YNbCoAu (Amm2)

The starting structure is that of ZrNi (Cmcm), with Zr replaced by equal parts of Y and Nb and Ni replaced by equal parts of Co and Au in one ordered arrangement.

VASP relaxed the cell in r2SCAN, with PBE PAW potentials (Co, Y_sv, Nb_sv, Au), a 450 eV cutoff, Gaussian smearing of 0.1 eV. That geometry also served for AM05 (VASP). A copy was also relaxed with PBEsol (Quantum ESPRESSO) and the machine-learned potential SevenNet-l3i5.

Computing times, on virtual CPUs of a shared Intel Xeon server
Method | k-points | One run
r2SCAN (VASP) | 10×12×12 | not given
r2SCAN (GPAW) | 10×12×12 | 10 min on 6 CPUs
PBEsol (Quantum ESPRESSO) | 10×12×12 | not given
AM05 (VASP) | 10×12×12 | not given
SevenNet-l3i5 | n/a | under 1 s on 1 CPU
One run is the wall time to compute the 4-atom cell from scratch, at fixed geometry with those k-points, plus any analysis of its bands, orbitals and charges, which differs between methods.

A machine-learned potential finds that this structure, once disturbed, distorts and gains at least 11 meV per atom. The properties listed below are for a state with no moment on Co. The Fermi velocity is from interpolated bands, which at times puts it 10 to 20% too low. The density of states is a broadened average over interpolated bands, and can be 20% or more from the value at the Fermi level itself. The k-mesh alone can make changes of about 3% in the density of states, so its trend here is hardly resolved.

The crystal is orthorhombic (Amm2). Its primitive cell in fractional coordinates:
a, b, c = 3.992, 5.829, 5.829 Å; α, β, γ = 33.65°, 90°, 90°
Co 0 0.0991 0.0991
Y 0 0.3345 0.3345
Nb 0.5 0.6336 0.6336
Au 0.5 0.9329 0.9329

Property | Method and value
Formation energy (eV/atom) | r2SCAN gives −0.144, PBEsol gives −0.160, SevenNet-l3i5 gives −0.173
Volume per atom (Å³) | r2SCAN gives 18.79, PBEsol gives 18.19, SevenNet-l3i5 gives 19.14
Density of states at E_F (states/eV per atom) | r2SCAN gives 0.46, PBEsol gives 0.52, AM05 gives 0.55
Mean Fermi velocity (10⁵ m/s) | r2SCAN gives 3.8, PBEsol gives 3.4, AM05 gives 3.4

It has no band gap in r2SCAN.

At 0 K, SevenNet-l3i5 finds it unstable, with imaginary vibration at the zone centre (down to 97i cm⁻¹).